Crystal record: MoNb3C2N2 (P3m1)

This crystal was modelled from TaNb3C2N2 (P3m1; itself made from NbN by substitution) by replacing Ta by Mo.

Structure relaxed by r2SCAN in a DFT program. Relaxed separately: the hybrid HSE06 and PBEsol.

Computing times, on virtual CPUs of a shared AMD EPYC server
Method | k-points | One run
r2SCAN | 14×14×3 | 58 s on 1 CPU
PBEsol | 14×14×3 | 34 s on 1 CPU
r2SCAN+SOC | 14×14×3 | 1.8 min on 1 CPU
HSE06 | 11×11×3 | 57 s on 4 CPUs
HSE12+SOC | 11×11×3 | 2.9 min on 16 CPUs
One run is the wall time to compute the 8-atom cell from scratch, at fixed geometry with those k-points, plus any analysis of its bands, orbitals and charges, which differs between methods.

The formation energy's elemental references include diamond-cubic C. The resistivity is only the part that phonons cause in a perfect, ordered crystal, by the Boltzmann equation with harmonic phonons and no thermal expansion. In tests, half of 74 compounds measured 1.1 to 2 times r2SCAN's value, or 1.2 to 2.1 times PBEsol's, in part from their defects. A quarter measured more, carbides often several times as much, and a few about a third less than was computed. The mean over directions is the inverse of the mean conductivity, and is near a polycrystal's value. HSE06 tends to make a metal's bands too wide and its moments too large, so a GGA is often nearer to measurement.

The crystal is trigonal (P3m1). Its primitive cell in POSCAR format:
MoNb3C2N2
1.0
2.966 0 0
-1.483 2.5687 0
0 0 11.4613
C N Nb Mo
2 2 3 1
Direct
0.6667 0.3333 0.2488
0.6667 0.3333 0.5106
0.6667 0.3333 0.995
0.6667 0.3333 0.7468
0 0 0.1257
0 0 0.3744
0 0 0.8735
0 0 0.6253

At 0 K, r2SCAN finds no imaginary vibration in a supercell of 400 atoms.

Method | Formation energy (eV/atom) | Volume per atom (Å³) | Resistivity from phonons at 300 K (mean over directions), in μΩ cm | Bulk modulus (GPa)
r2SCAN | −0.748 | 10.92 | 28.2 | n/a
HSE06 | −0.704 | 10.70 | n/a | n/a
PBEsol | −0.738 | 10.70 | 26.2 | 328

It has no band gap in r2SCAN, and the states at the Fermi level are mainly Nb d. It has none in HSE06 or HSE12+SOC either. The machine-learned potential SevenNet-0 disagrees on the formation energy, giving −0.436 eV/atom.